CsNa2Au3 (P4/mmm)

CsNa2Au3 was derived from CsRb2Au3 (P4/mmm) by replacing Rb by Na.

r2SCAN: meta-GGA DFT (VASP), gave the structure
PBEsol: plane-wave DFT (VASP), relaxed for itself
PET-OMat-S: machine-learned potential, relaxed for itself

Computing times, on virtual CPUs of a shared Intel Xeon server
Method | k-points | One run
r2SCAN (VASP) | 9×9×3 | not given
r2SCAN (GPAW) | 9×9×3 | 73 s on 6 CPUs
PBEsol (VASP) | 9×9×3 | not given
rSCAN (VASP) | 9×9×3 | not given
HSE06 (VASP) | 5×5×2 | not given
PET-OMat-S | n/a | under 1 s on 1 CPU
One run is the wall time to compute the 6-atom cell from scratch, at fixed geometry with those k-points, plus any analysis of its bands, orbitals and charges, which differs between methods.

A machine-learned potential finds that this structure, once disturbed, distorts and gains at least 10 meV per atom. The density of states is a broadened average over interpolated bands, and can be 20% or more from the value at the Fermi level itself.

The crystal is tetragonal (P4/mmm). Its primitive cell in extended XYZ format, in Å:
6
Lattice="3.7805 0 0 0 3.7805 0 0 0 11.0399" pbc="T T T"
Na 0 0 3.915
Na 0 0 7.124
Cs 0 0 0
Au 1.89 1.89 5.52
Au 1.89 1.89 2.598
Au 1.89 1.89 8.442

At 0 K, PET-OMat-S finds a vibration that is very soft or unstable.

Property | r2SCAN | PBEsol | PET-OMat-S
Formation energy (eV/atom) | −0.283 | −0.131 | −0.266
Volume per atom (Å³) | 26.30 | 25.31 | 27.74
Bulk modulus (GPa) | n/a | n/a | 19
Density of states at E_F (states/eV per atom) | 0.19 | 0.25 | n/a
Highest phonon at Γ (cm⁻¹) | n/a | 199 | 178

It has no band gap in r2SCAN, and the states at the Fermi level are mainly Au s and Au p.